Relaxed structures: SrC2

Films of SrC2 with (110) faces were cut to different thicknesses. Each has the bulk's composition, and bare surfaces. The in-plane lattice was held at the bulk's, and all atoms relaxed.

SrC2 (I4/mmm), relaxed in r2SCAN+D3(BJ) (GPAW):
{"group": "I4/mmm", "cell": {"a": 4.074, "c": 6.789}, "sites": [["C", "4e", 0, 0, 0.4077], ["Sr", "2a", 0, 0, 0]]}

The (110) surface of SrC2 (I4/mmm), 5.8 Å film, relaxed in r2SCAN (VASP):
6
Lattice="4.4749 -0.0092 0 -0.7011 4.4197 0 0 0 15.9118" pbc="T T F"
C 3.998 0.399 6.492
C -0.224 4.011 6.492
Sr 1.887 2.205 6.585
Sr 0 0 9.326
C 2.364 1.797 9.42
C 1.41 2.614 9.42

The (110) surface of SrC2 (I4/mmm), 5.8 Å film, relaxed in PBE (GPAW):
6
Lattice="4.4788 0 0 -0.6926 4.4249 0 0 0 15.9118" pbc="T T F"
C 3.999 0.411 6.482
C -0.213 4.014 6.482
Sr 1.893 2.212 6.583
Sr 0 0 9.329
C 2.373 1.802 9.43
C 1.413 2.623 9.43

The (110) surface of SrC2 (I4/mmm), 5.8 Å film, relaxed in r2SCAN+D3(BJ) (GPAW):
6
Lattice="4.4519 -0.0176 0 -0.7059 4.3956 0 0 0 15.9118" pbc="T T F"
C 3.975 0.39 6.491
C -0.229 3.988 6.491
Sr 1.873 2.189 6.582
Sr 0 0 9.33
C 2.35 1.781 9.421
C 1.396 2.597 9.421

The (110) surface of SrC2 (I4/mmm), 5.8 Å film, relaxed in PBEsol (CP2K):
6
Lattice="4.4408 -0.012 0 -0.6986 4.3856 0 0 0 15.9118" pbc="T T F"
C 3.96 0.4 6.507
C -0.217 3.974 6.507
Sr 1.871 2.187 6.598
Sr 0 0 9.314
C 2.352 1.775 9.405
C 1.39 2.598 9.405

The (110) surface of SrC2 (I4/mmm), 8.7 Å film, relaxed in r2SCAN (VASP):
9
Lattice="4.4749 -0.0092 0 -0.7011 4.4197 0 0 0 18.8237" pbc="T T F"
C 3.997 0.399 6.504
C -0.223 4.011 6.504
Sr 1.887 2.205 6.57
Sr 0 0 9.412
C 2.364 1.797 9.412
C 1.41 2.613 9.412
C 3.997 0.399 12.319
Sr 1.887 2.205 12.253
C -0.223 4.011 12.319

The (110) surface of SrC2 (I4/mmm), 8.7 Å film, relaxed in PBE (GPAW):
9
Lattice="4.4788 0 0 -0.6926 4.4249 0 0 0 18.8237" pbc="T T F"
C 3.999 0.411 6.485
C -0.212 4.014 6.485
Sr 1.893 2.212 6.557
Sr 0 0 9.412
C 2.372 1.802 9.412
C 1.414 2.622 9.412
C 3.999 0.411 12.338
Sr 1.893 2.212 12.267
C -0.212 4.014 12.338

The (110) surface of SrC2 (I4/mmm), 8.7 Å film, relaxed in r2SCAN+D3(BJ) (GPAW):
9
Lattice="4.4519 -0.0176 0 -0.7059 4.3956 0 0 0 18.8237" pbc="T T F"
C 3.975 0.39 6.509
C -0.229 3.988 6.509
Sr 1.873 2.189 6.573
Sr 0 0 9.412
C 2.349 1.782 9.412
C 1.397 2.596 9.412
C 3.975 0.39 12.314
Sr 1.873 2.189 12.251
C -0.229 3.988 12.314

The (110) surface of SrC2 (I4/mmm), 8.7 Å film, relaxed in PBEsol (CP2K):
9
Lattice="4.4408 -0.012 0 -0.6986 4.3856 0 0 0 18.8237" pbc="T T F"
C 3.96 0.4 6.533
C -0.217 3.974 6.533
Sr 1.871 2.187 6.596
Sr 0 0 9.412
C 2.351 1.776 9.412
C 1.391 2.598 9.412
Sr 1.871 2.187 12.228
C 3.96 0.4 12.29
C -0.217 3.974 12.29

The (110) surface of SrC2 (I4/mmm), 11.6 Å film, relaxed in r2SCAN (VASP):
12
Lattice="4.4749 -0.0092 0 -0.7011 4.4197 0 0 0 21.7355" pbc="T T F"
C 3.997 0.399 6.506
C -0.224 4.011 6.506
Sr 1.887 2.205 6.578
Sr 0 0 9.4
C 2.364 1.797 9.422
C 1.41 2.613 9.422
C 3.998 0.399 12.313
Sr 1.887 2.205 12.336
C -0.224 4.012 12.313
Sr 0 0 15.157
C 2.364 1.797 15.23
C 1.409 2.614 15.23

The (110) surface of SrC2 (I4/mmm), 11.6 Å film, relaxed in PBE (GPAW):
12
Lattice="4.4788 0 0 -0.6926 4.4249 0 0 0 21.7355" pbc="T T F"
C 3.999 0.411 6.477
C -0.212 4.014 6.477
Sr 1.893 2.212 6.556
Sr 0 0 9.388
C 2.372 1.802 9.413
C 1.414 2.623 9.413
C 3.999 0.41 12.323
Sr 1.893 2.212 12.347
C -0.213 4.015 12.323
Sr 0 0 15.18
C 2.373 1.802 15.259
C 1.413 2.623 15.259

The (110) surface of SrC2 (I4/mmm), 11.6 Å film, relaxed in r2SCAN+D3(BJ) (GPAW):
12
Lattice="4.4519 -0.0176 0 -0.7059 4.3956 0 0 0 21.7355" pbc="T T F"
C 3.975 0.39 6.516
C -0.229 3.988 6.516
Sr 1.873 2.189 6.587
Sr 0 0 9.407
C 2.349 1.782 9.427
C 1.397 2.596 9.427
C 3.976 0.39 12.308
Sr 1.873 2.189 12.329
C -0.23 3.988 12.308
Sr 0 0 15.149
C 2.35 1.781 15.219
C 1.396 2.597 15.219

The (110) surface of SrC2 (I4/mmm), 11.6 Å film, relaxed in PBEsol (CP2K):
12
Lattice="4.4408 -0.012 0 -0.6986 4.3856 0 0 0 21.7355" pbc="T T F"
C 3.96 0.4 6.548
C -0.217 3.974 6.548
Sr 1.871 2.187 6.617
Sr 0 0 9.413
C 2.352 1.776 9.436
C 1.391 2.598 9.436
C 3.96 0.399 12.3
Sr 1.871 2.187 12.323
C -0.218 3.975 12.3
Sr 0 0 15.118
C 2.352 1.775 15.188
C 1.39 2.599 15.188

The (110) surface of SrC2 (I4/mmm), 14.6 Å film, relaxed in r2SCAN (VASP):
15
Lattice="4.4749 -0.0092 0 -0.7011 4.4197 0 0 0 24.6473" pbc="T T F"
C 3.997 0.399 6.511
C -0.224 4.011 6.511
Sr 1.887 2.205 6.581
Sr 0 0 9.407
C 2.364 1.797 9.424
C 1.41 2.613 9.424
C 3.998 0.399 12.324
Sr 1.887 2.205 12.324
C -0.224 4.012 12.324
Sr 0 0 15.24
C 2.364 1.797 15.223
C 1.41 2.613 15.223
C 3.997 0.399 18.136
Sr 1.887 2.205 18.066
C -0.224 4.011 18.136

The (110) surface of SrC2 (I4/mmm), 14.6 Å film, relaxed in PBE (GPAW):
15
Lattice="4.4788 0 0 -0.6926 4.4249 0 0 0 24.6473" pbc="T T F"
C 3.999 0.411 6.472
Sr 1.893 2.212 6.549
C -0.212 4.014 6.472
Sr 0 0 9.386
C 2.372 1.802 9.405
C 1.414 2.623 9.405
C 3.999 0.41 12.324
Sr 1.893 2.212 12.324
C -0.213 4.015 12.324
C 2.372 1.802 15.242
C 1.414 2.623 15.242
Sr 0 0 15.261
Sr 1.893 2.212 18.098
C 3.999 0.411 18.176
C -0.212 4.014 18.176

The (110) surface of SrC2 (I4/mmm), 14.6 Å film, relaxed in PBEsol (CP2K):
15
Lattice="4.4408 -0.012 0 -0.6986 4.3856 0 0 0 24.6473" pbc="T T F"
C 3.96 0.4 6.566
Sr 1.871 2.187 6.633
C -0.217 3.974 6.566
Sr 0 0 9.434
C 2.351 1.776 9.45
C 1.391 2.598 9.45
C 3.96 0.399 12.324
Sr 1.871 2.187 12.324
C -0.218 3.974 12.324
Sr 0 0 15.214
C 2.351 1.776 15.197
C 1.391 2.598 15.197
Sr 1.871 2.187 18.014
C 3.96 0.4 18.082
C -0.217 3.974 18.082
